Magnetic moments of Rb7VPAs3 (Pmn21)

The starting structure is that of Rb7NbAs4 (Pmn21), with Nb replaced by V, and the As on one of its sites replaced by P.

VASP relaxed the atoms and the lattice in PBE, with PBE PAW potentials (P, V_pv, As, Rb_sv), a 520 eV cutoff, Gaussian smearing of 0.1 eV and 3×3×3 k-points along the computed cell's own vectors. The spins are collinear and spin–orbit coupling is left out, so no moment has an orbital part. An atom's moment is the part within a sphere round it, so the atoms' moments needn't add up to the cell's.

Computing times, on virtual CPUs of a shared Intel Xeon server
Method | k-points | Work | Runs | Total CPU time
PBE (VASP) | 3×3×3 | 1 cell of 24 atoms, relaxed | 3 | 1.8 h
A total includes any relaxation, mostly from another method's geometry, and further runs for band edges, spin states, other properties or references, whose cells and meshes can differ.

The PBE formation energy is against the pure elements, each relaxed by the same method, and has no fitted corrections. In a test on known compounds, such values lay typically 0.05 eV per atom from measured enthalpies, and over 0.18 in one case of ten. It doesn't show whether the crystal is stable against other compounds.

The crystal is orthorhombic (Pmn21). Its 24-atom cell in extended XYZ format, in Å:
24
Lattice="10.5461 0 0 0 9.6148 0 0 0 8.6434" pbc="T T T"
P 0 4.265 0.636
P 5.273 5.35 4.958
V 0 6.461 8.636
V 5.273 3.154 4.314
As 0 6.532 6.208
As 5.273 3.083 1.886
As 8.51 7.67 0.753
As 7.309 1.945 5.074
As 3.237 1.945 5.074
As 2.036 7.67 0.753
Rb 0 0.154 7.491
Rb 3.084 7.942 6.08
Rb 0 8.498 3.381
Rb 5.273 9.461 3.17
Rb 7.491 4.534 7.568
Rb 5.273 1.117 7.703
Rb 0 3.243 5.878
Rb 5.273 6.371 1.557
Rb 8.357 1.673 1.759
Rb 8.328 5.081 3.246
Rb 2.218 5.081 3.246
Rb 3.055 4.534 7.568
Rb 7.462 7.942 6.08
Rb 2.189 1.673 1.759

Spin moments in μB, in the same order of atoms:
PBE: 0.00 0.00 0.00 0.00 0.00 0.00 0.00 0.00 0.00 0.00 0.00 0.00 0.00 0.00 0.00 0.00 0.00 0.00 0.00 0.00 0.00 0.00 0.00 0.00

Net spin moment of the 24-atom cell: PBE gives 0.00 μB
Formation energy: PBE gives −0.351 eV/atom
Volume: PBE gives 36.52 Å³ per atom

In PBE the state given has no atom with a moment of 0.1 μB or more, and a gap at the computed k-points. Its spins started with sizes of 2.5 μB on V. The crystal was first relaxed from a start with parallel spins, and one other pattern of signs was then tried at that geometry. That ended with much the same moments as the first. An order that wasn't tried may lie lower. The relaxation kept the symmetry of the atoms and their starting spins. Any distortions of under 0.02 Å were then averaged out.